Relaxed structures: Hf2ZrNbN4

In Hf2ZrNbN4, one N atom in 16 (next to 4 Hf, 1 Nb and 1 Zr) was replaced by F or Cl. All runs used one cell of 32 atoms, in which the atoms and the lattice relaxed.

F substituting for N (next to 4 Hf, 1 Nb and 1 Zr) in Hf2ZrNbN4 (Cmmm), 1 in 16, relaxed in PBEsol:
{"group": "Fmm2", "cell": {"a": 6.373, "b": 12.697, "c": 18.019}, "sites": [["F", "4a", 0, 0, 0.127], ["Hf", "16e", 0.2315, 0.1325, 0.6242], ["Hf", "16e", 0.2474, 0.1254, 0.3741], ["N", "4a", 0, 0, 0.3797], ["N", "4a", 0, 0, 0.6247], ["N", "4a", 0, 0, 0.8731], ["N", "8c", 0, 0.244, 0.125], ["N", "8c", 0, 0.2488, 0.8761], ["N", "16e", 0.2438, 0.1257, 0.9995], ["N", "16e", 0.2474, 0.1231, 0.2488], ["Nb", "4a", 0, 0, 0.2631], ["Nb", "4a", 0, 0, 0.7487], ["Nb", "8c", 0, 0.2449, 0.5014], ["Zr", "4a", 0, 0, 0.5001], ["Zr", "4a", 0, 0, 0.9921], ["Zr", "8c", 0, 0.25, 0.7502]]}

F substituting for N (next to 4 Hf, 1 Nb and 1 Zr) in Hf2ZrNbN4 (Cmmm), 1 in 16, relaxed in r2SCAN:
{"group": "Fmm2", "cell": {"a": 6.42, "b": 12.77, "c": 18.146}, "sites": [["F", "4a", 0, 0, 0.1282], ["Hf", "16e", 0.2294, 0.1333, 0.6235], ["Hf", "16e", 0.2461, 0.1247, 0.3733], ["N", "4a", 0, 0, 0.3817], ["N", "4a", 0, 0, 0.6247], ["N", "4a", 0, 0, 0.8747], ["N", "8c", 0, 0.2418, 0.1262], ["N", "8c", 0, 0.2485, 0.8759], ["N", "16e", 0.2409, 0.1249, 0.9988], ["N", "16e", 0.2469, 0.1242, 0.2481], ["Nb", "4a", 0, 0, 0.2638], ["Nb", "4a", 0, 0, 0.7498], ["Nb", "8c", 0, 0.2418, 0.5032], ["Zr", "4a", 0, 0, 0.5004], ["Zr", "4a", 0, 0, 0.9922], ["Zr", "8c", 0, 0.2498, 0.7499]]}

Cl substituting for N (next to 4 Hf, 1 Nb and 1 Zr) in Hf2ZrNbN4 (Cmmm), 1 in 16, relaxed in PBEsol:
{"group": "Fmm2", "cell": {"a": 6.419, "b": 12.772, "c": 18.117}, "sites": [["Cl", "4a", 0, 0, 0.131], ["Hf", "16e", 0.2252, 0.1354, 0.6225], ["Hf", "16e", 0.2467, 0.1252, 0.374], ["N", "4a", 0, 0, 0.3823], ["N", "4a", 0, 0, 0.6249], ["N", "4a", 0, 0, 0.872], ["N", "8c", 0, 0.2391, 0.1256], ["N", "8c", 0, 0.2487, 0.8761], ["N", "16e", 0.2446, 0.1263, 0.9985], ["N", "16e", 0.2495, 0.1238, 0.749], ["Nb", "4a", 0, 0, 0.266], ["Nb", "4a", 0, 0, 0.7503], ["Nb", "8c", 0, 0.2448, 0.502], ["Zr", "4a", 0, 0, 0.4999], ["Zr", "4a", 0, 0, 0.9897], ["Zr", "8c", 0, 0.248, 0.2501]]}

Cl substituting for N (next to 4 Hf, 1 Nb and 1 Zr) in Hf2ZrNbN4 (Cmmm), 1 in 16, relaxed in r2SCAN:
{"group": "Fmm2", "cell": {"a": 6.467, "b": 12.852, "c": 18.281}, "sites": [["Cl", "4a", 0, 0, 0.131], ["Hf", "16e", 0.223, 0.1366, 0.6213], ["Hf", "16e", 0.2458, 0.1241, 0.3732], ["N", "4a", 0, 0, 0.3842], ["N", "4a", 0, 0, 0.6247], ["N", "4a", 0, 0, 0.8735], ["N", "8c", 0, 0.237, 0.1275], ["N", "8c", 0, 0.2487, 0.8757], ["N", "16e", 0.2422, 0.1252, 0.9978], ["N", "16e", 0.2482, 0.1252, 0.7487], ["Nb", "4a", 0, 0, 0.2668], ["Nb", "4a", 0, 0, 0.7528], ["Nb", "8c", 0, 0.2424, 0.5045], ["Zr", "4a", 0, 0, 0.5], ["Zr", "4a", 0, 0, 0.9886], ["Zr", "8c", 0, 0.2471, 0.2497]]}
